Relaxed structures: Sr2PtH4

In Sr2PtH4, one Pt atom in 5 was replaced by Co, Rh or Ag. All runs used one cell of 35 atoms, in which the atoms and the lattice relaxed.

Sr2PtH4 (I4/mmm), relaxed in r2SCAN+rVV10:
{"group": "I4/mmm", "cell": {"a": 3.806, "c": 13.911}, "sites": [["H", "4d", 0, 0.5, 0.25], ["H", "4e", 0, 0, 0.1186], ["Pt", "2a", 0, 0, 0], ["Sr", "4e", 0, 0, 0.3564]]}

Sr2PtH4 (I4/mmm), relaxed in HSE12s:
{"group": "I4/mmm", "cell": {"a": 3.834, "c": 14.04}, "sites": [["H", "4d", 0, 0.5, 0.25], ["H", "4e", 0, 0, 0.1174], ["Pt", "2a", 0, 0, 0], ["Sr", "4e", 0, 0, 0.3549]]}

Co substituting for Pt in Sr2PtH4 (I4/mmm), 1 in 5, spin-polarized, relaxed in r2SCAN:
{"group": "I4/m", "cell": {"a": 8.532, "c": 14.115}, "sites": [["Co", "2a", 0, 0, 0], ["H", "4d", 0, 0.5, 0.25], ["H", "4e", 0, 0, 0.1114], ["H", "16i", 0.0999, 0.8003, 0.2513], ["H", "16i", 0.1039, 0.3019, 0.3832], ["Pt", "8h", 0.1054, 0.3026, 0.5], ["Sr", "4e", 0, 0, 0.357], ["Sr", "16i", 0.0994, 0.2992, 0.1452]]}

Co substituting for Pt in Sr2PtH4 (I4/mmm), 1 in 5, spin-polarized, relaxed in PBEsol:
{"group": "I4/m", "cell": {"a": 8.413, "c": 13.877}, "sites": [["Co", "2a", 0, 0, 0], ["H", "4d", 0, 0.5, 0.25], ["H", "4e", 0, 0, 0.1132], ["H", "16i", 0.1002, 0.8001, 0.2512], ["H", "16i", 0.1024, 0.3015, 0.3804], ["Pt", "8h", 0.1035, 0.3021, 0.5], ["Sr", "4e", 0, 0, 0.3576], ["Sr", "16i", 0.0993, 0.2989, 0.144]]}

Co substituting for Pt in Sr2PtH4 (I4/mmm), 1 in 5, spin-polarized, relaxed in r2SCAN+rVV10:
{"group": "I4/m", "cell": {"a": 8.476, "c": 14.032}, "sites": [["Co", "2a", 0, 0, 0], ["H", "4d", 0, 0.5, 0.25], ["H", "4e", 0, 0, 0.1121], ["H", "16i", 0.0999, 0.8003, 0.2513], ["H", "16i", 0.1034, 0.3018, 0.3824], ["Pt", "8h", 0.1048, 0.3025, 0.5], ["Sr", "4e", 0, 0, 0.3574], ["Sr", "16i", 0.0994, 0.2992, 0.1447]]}

Rh substituting for Pt in Sr2PtH4 (I4/mmm), 1 in 5, spin-polarized, relaxed in r2SCAN:
{"group": "I4/m", "cell": {"a": 8.54, "c": 14.149}, "sites": [["H", "4d", 0, 0.5, 0.25], ["H", "4e", 0, 0, 0.1185], ["H", "16i", 0.1003, 0.7997, 0.2516], ["H", "16i", 0.1037, 0.3016, 0.3834], ["Pt", "8h", 0.1051, 0.3022, 0.5], ["Rh", "2a", 0, 0, 0], ["Sr", "4e", 0, 0, 0.356], ["Sr", "16i", 0.0994, 0.2994, 0.1453]]}

Rh substituting for Pt in Sr2PtH4 (I4/mmm), 1 in 5, spin-polarized, relaxed in PBEsol:
{"group": "I4/m", "cell": {"a": 8.386, "c": 13.957}, "sites": [["H", "4d", 0, 0.5, 0.25], ["H", "4e", 0, 0, 0.1207], ["H", "16i", 0.1005, 0.7994, 0.2518], ["H", "16i", 0.1031, 0.3011, 0.3811], ["Pt", "8h", 0.105, 0.3019, 0.5], ["Rh", "2a", 0, 0, 0], ["Sr", "4e", 0, 0, 0.3567], ["Sr", "16i", 0.0986, 0.298, 0.144]]}

Rh substituting for Pt in Sr2PtH4 (I4/mmm), 1 in 5, spin-polarized, relaxed in r2SCAN+rVV10:
{"group": "I4/m", "cell": {"a": 8.483, "c": 14.066}, "sites": [["H", "4d", 0, 0.5, 0.25], ["H", "4e", 0, 0, 0.1192], ["H", "16i", 0.1003, 0.7997, 0.2516], ["H", "16i", 0.1032, 0.3014, 0.3827], ["Pt", "8h", 0.1045, 0.3021, 0.5], ["Rh", "2a", 0, 0, 0], ["Sr", "4e", 0, 0, 0.3564], ["Sr", "16i", 0.0994, 0.2994, 0.1449]]}

Rh substituting for Pt in Sr2PtH4 (I4/mmm), 1 in 5, spin-polarized, relaxed in HSE12s:
{"group": "I4/m", "cell": {"a": 8.533, "c": 14.189}, "sites": [["H", "4d", 0, 0.5, 0.25], ["H", "4e", 0, 0, 0.1195], ["H", "16i", 0.1006, 0.7994, 0.2521], ["H", "16i", 0.1033, 0.3013, 0.3839], ["Pt", "8h", 0.1045, 0.302, 0.5], ["Rh", "2a", 0, 0, 0], ["Sr", "4e", 0, 0, 0.355], ["Sr", "16i", 0.0985, 0.2981, 0.1464]]}

Ag substituting for Pt in Sr2PtH4 (I4/mmm), 1 in 5, relaxed in r2SCAN:
{"group": "I4/m", "cell": {"a": 8.586, "c": 14.188}, "sites": [["Ag", "2a", 0, 0, 0], ["H", "4d", 0, 0.5, 0.25], ["H", "4e", 0, 0, 0.118], ["H", "16i", 0.0986, 0.8005, 0.2493], ["H", "16i", 0.1052, 0.302, 0.3837], ["Pt", "8h", 0.1058, 0.3025, 0.5], ["Sr", "4e", 0, 0, 0.3564], ["Sr", "16i", 0.1025, 0.3043, 0.1458]]}

Ag substituting for Pt in Sr2PtH4 (I4/mmm), 1 in 5, relaxed in PBEsol:
{"group": "I4/m", "cell": {"a": 8.468, "c": 13.964}, "sites": [["Ag", "2a", 0, 0, 0], ["H", "4d", 0, 0.5, 0.25], ["H", "4e", 0, 0, 0.1205], ["H", "16i", 0.0986, 0.8006, 0.2489], ["H", "16i", 0.104, 0.3015, 0.3811], ["Pt", "8h", 0.1041, 0.3019, 0.5], ["Sr", "4e", 0, 0, 0.3572], ["Sr", "16i", 0.1025, 0.3042, 0.1448]]}

Ag substituting for Pt in Sr2PtH4 (I4/mmm), 1 in 5, relaxed in r2SCAN+rVV10:
{"group": "I4/m", "cell": {"a": 8.526, "c": 14.107}, "sites": [["Ag", "2a", 0, 0, 0], ["H", "4d", 0, 0.5, 0.25], ["H", "4e", 0, 0, 0.1187], ["H", "16i", 0.0986, 0.8005, 0.2492], ["H", "16i", 0.1047, 0.3018, 0.383], ["Pt", "8h", 0.1052, 0.3023, 0.5], ["Sr", "4e", 0, 0, 0.3569], ["Sr", "16i", 0.1025, 0.3042, 0.1453]]}
